Relaxed structures: MgZn2O3

Films of MgZn2O3 with (100) faces were cut to different thicknesses. Each has the bulk's composition, and bare surfaces. Indices refer to the conventional cell of the ordered crystal (C2). On the cubic axes of the simpler crystal in which Mg and Zn aren't told apart, (100) is of the type {110}. The in-plane lattice was held at the bulk's, and all atoms relaxed.

MgZn2O3 (C2), relaxed in PBEsol (VASP):
{"group": "C2", "cell": {"a": 10.226, "b": 4.56, "c": 6.441, "beta": 108.79}, "sites": [["Mg", "4c", 0.1668, 0.4973, 0.5853], ["O", "2a", 0, 0.2507, 0], ["O", "2b", 0, 0.2518, 0.5], ["O", "4c", 0.1671, 0.7504, 0.8329], ["O", "4c", 0.1672, 0.749, 0.3368], ["Zn", "4c", 0.0003, 0.9984, 0.2504], ["Zn", "4c", 0.1665, 0.5037, 0.0841]]}

The (100) surface of MgZn2O3 (C2), 4.8 Å film, relaxed in PBEsol (VASP):
12
Lattice="6.4408 0 0 0 4.5601 0 0 0 16.2383" pbc="T T F"
O 3.294 1.06 6.501
O 6.44 1.06 6.501
Mg 4.867 0.032 6.617
Zn 1.647 0.253 6.725
Zn 0.036 2.215 8.119
Zn 3.258 2.215 8.119
O 1.647 3.369 8.119
O 4.867 3.351 8.119
Zn 1.647 0.253 9.513
Mg 4.867 0.032 9.621
O 3.294 1.06 9.738
O 6.44 1.06 9.738

The (100) surface of MgZn2O3 (C2), 9.7 Å film, relaxed in PBEsol (VASP):
24
Lattice="6.4408 0 0 0 4.5601 0 0 0 21.0788" pbc="T T F"
O 0.012 1.09 6.499
O 3.292 1.083 6.497
Mg 4.875 0.076 6.628
Zn 1.651 0.274 6.781
Zn 0.036 2.243 8.081
Zn 3.266 2.254 8.065
O 1.65 3.391 8.12
O 4.873 3.393 8.111
O 0.031 1.106 9.734
O 3.274 1.112 9.718
Mg 4.869 4.516 9.742
Zn 1.654 4.542 9.761
Mg 0.071 2.236 11.337
Zn 3.287 2.262 11.318
O 4.91 3.386 11.345
O 1.667 3.392 11.361
O 0.068 1.113 12.968
O 3.29 1.111 12.959
Zn 1.675 4.534 13.014
Zn 4.904 4.523 12.998
Zn 3.29 2.554 14.298
Mg 0.065 2.356 14.451
O 1.648 3.363 14.582
O 4.928 3.37 14.58

The (100) surface of MgZn2O3 (C2), 14.5 Å film, relaxed in PBEsol (VASP):
36
Lattice="6.4408 0 0 0 4.5601 0 0 0 25.9193" pbc="T T F"
O 0.013 1.101 6.495
O 3.294 1.096 6.499
Mg 4.875 0.086 6.625
Zn 1.652 0.285 6.775
Zn 0.037 2.253 8.078
Zn 3.267 2.263 8.071
O 1.651 3.402 8.115
O 4.874 3.404 8.107
O 0.033 1.118 9.731
O 3.277 1.125 9.725
Mg 4.871 4.528 9.736
Zn 1.657 4.557 9.75
Mg 0.075 2.245 11.34
Zn 3.29 2.27 11.341
O 1.67 3.398 11.348
O 4.913 3.393 11.337
O 0.073 1.127 12.96
O 3.294 1.123 12.96
Zn 1.682 4.532 12.968
Zn 4.905 4.532 12.952
Mg 0.071 2.245 14.579
Zn 3.297 2.27 14.578
O 1.674 3.393 14.583
O 4.917 3.398 14.571
O 0.114 1.118 16.189
O 3.31 1.125 16.194
Mg 1.716 4.528 16.184
Zn 4.93 4.557 16.169
Zn 0.109 2.253 17.842
Zn 3.32 2.263 17.848
O 1.713 3.404 17.812
O 4.936 3.402 17.804
Zn 4.935 0.285 19.144
Mg 1.712 0.086 19.295
O 0.133 1.101 19.425
O 3.293 1.096 19.42
